Relaxed structures: CsGeCl3

In CsGeCl3, a fraction x of the Ge atoms was replaced by Pb. Every composition used one cell of 10 atoms with 2 of these sites, and the atoms and the lattice relaxed.

CsGeCl3 (R3m), relaxed in PBEsol:
{"group": "R3m", "cell": {"a": 7.48, "c": 9.22}, "sites": [["Cl", "9b", 0.1764, 0.3528, 0.3174], ["Cs", "3a", 0, 0, 0.9954], ["Ge", "3a", 0, 0, 0.5085]]}

CsPbCl3 (R3m), relaxed in PBEsol:
{"group": "R3m", "cell": {"a": 7.944, "c": 9.733}, "sites": [["Cl", "9b", 0.0017, 0.5009, 0.9895], ["Cs", "3a", 0, 0, 0.9963], ["Pb", "3a", 0, 0, 0.4913]]}
